Computed properties of TaMoO5 (P4/nmm)

This crystal was built from VMoO5 (P4/n) by replacing V by Ta.

VASP relaxed the cell in r2SCAN, with PBE PAW potentials (O, Mo_sv, Ta_pv), a 520 eV cutoff, Gaussian smearing of 0.1 eV. A copy was also relaxed with the machine-learned potential MACE-MPA-0.

Computing times, on virtual CPUs of a shared Intel Xeon server
Method | k-points | One run
r2SCAN (VASP) | 5×5×7 | not given
r2SCAN (GPAW) | 5×5×7 | 3.8 min on 8 CPUs
SCAN (VASP) | 5×5×7 | not given
mBEEF (VASP) | 5×5×7 | not given
HSE06 (VASP) | 3×3×4 | not given
MACE-MPA-0 | n/a | under 1 s on 1 CPU
PBEsol+DMFT (w2dynamics) | 10×6×6 | not given
One run is the wall time to compute the 14-atom cell from scratch, at fixed geometry with those k-points, plus any analysis of its bands, orbitals and charges, which differs between methods. DMFT's k-points and times are for primitive cells, which can have fewer atoms, and one run covers its bands and all the iterations of its loop.

A machine-learned potential finds that this structure, once disturbed, distorts and gains at least 75 meV per atom. The density of states is a broadened average over interpolated bands, and can be 20% or more from the value at the Fermi level itself. A review of the runs doubts the band gap from r2SCAN (VASP), SCAN (VASP), mBEEF (VASP) and HSE06 (VASP), as a missing or small moment may come from starting with too little spin, or none.

Method | Formation energy (eV/atom) | Volume per atom (Å³) | Bulk modulus (GPa) | Density of states within 0.4 eV of E_F (states/eV per atom)
r2SCAN | −2.518 | 13.92 | n/a | 0.37
MACE-MPA-0 | n/a | 14.85 | 93 | n/a

It has no band gap in r2SCAN, and the states at the Fermi level are mainly Mo d and Ta d. Dynamical mean-field theory (PBEsol+DMFT in w2dynamics; U = 3.7 eV and J = 0.53 eV on Mo d; a static U of 8 eV on O p) describes the paramagnet at 600 K. Such results depend on U and J, and some true Mott insulators stay metals. The paramagnet is a Fermi liquid. It has a mass enhancement of 1.5 and no large unscreened d moment.

At 0 K, MACE-MPA-0 finds no imaginary vibration in a supercell of 28 atoms.

The crystal is tetragonal (P4/nmm). Its primitive cell in extended XYZ format, in Å:
14
Lattice="7.0282 0 0 0 7.0282 0 0 0 3.9448" pbc="T T T"
O 3.514 0 3.007
O 0 3.514 0.938
O 1.997 3.514 2.97
O 1.517 0 0.975
O 0 5.511 2.97
O 3.514 5.031 0.975
O 5.031 3.514 2.97
O 5.511 0 0.975
O 0 1.517 2.97
O 3.514 1.997 0.975
Ta 3.514 0 1.138
Ta 0 3.514 2.806
Mo 3.514 3.514 0
Mo 0 0 0